Crystal record: Zn4SSeTe2 (P4mm)

Zn4SSeTe2 was built from Cd4SSeTe2 (P4/mmm; itself made from CdS by substitution) by replacing Cd by Mg, then rearranging the Se and Te atoms into a pattern of space group P4mm, then replacing Mg by Zn.

PBE: plane-wave DFT (VASP), gave the structure
MACE-MPA-0: machine-learned potential, relaxed for itself

Computing times, on virtual CPUs of a shared server
Method | k-points | One run
PBE (VASP) | 9×9×3 | 95 s on 1 CPU
r2SCAN+D4 (VASP) | 9×9×3 | 7 min on 2 CPUs
MACE-MPA-0 | n/a | under 1 s on 1 CPU
One run is the wall time to compute the 8-atom cell from scratch, at fixed geometry with those k-points, plus any analysis of its bands, orbitals and charges, which differs between methods.

A machine-learned potential finds that this structure, once disturbed, distorts and gains at least 132 meV per atom. The density of states is a broadened average over interpolated bands, and can be 20% or more from the value at the Fermi level itself. The formation energy's elemental references include the S8 molecule.

The crystal is tetragonal (P4mm). Its primitive cell in POSCAR format:
Zn4SSeTe2
1.0
3.8351 0 0
0 3.8351 0
0 0 12.2312
S Te Zn Se
1 2 4 1
Direct
0 0 0.0224
0 0 0.4774
0.5 0.5 0.7755
0 0 0.8278
0.5 0.5 0.0082
0 0 0.2335
0.5 0.5 0.4328
0.5 0.5 0.2225

Method | Formation energy (eV/atom) | Volume per atom (Å³) | Density of states within 0.4 eV of E_F (states/eV per atom)
PBE | −0.282 | 22.49 | 0.20
MACE-MPA-0 | −0.321 | 22.21 | n/a

It has no band gap in PBE, and the states at the Fermi level are mainly Te p and Zn s. Local-orbital LDA in the program SIESTA disagrees on the volume per atom, giving 19.97 Å³.

At 0 K, MACE-MPA-0 finds it unstable, with imaginary vibration at the zone centre (down to 116i cm⁻¹).